Relaxed structures: Sr2NdIn

In Sr2NdIn, every Sr atom was replaced by Ca, Ba or Eu. Each began in the structure of Sr2NdIn, and the atoms and the lattice relaxed within its symmetry.

Ba2NdIn (Fm-3m), held on the lattice of Sr2NdIn, spin-polarized, relaxed in PBE (VASP):
{"group": "Fm-3m", "cell": {"a": 8.467}, "sites": [["Ba", "8c", 0.25, 0.25, 0.25], ["In", "4b", 0, 0, 0.5], ["Nd", "4a", 0, 0, 0]]}
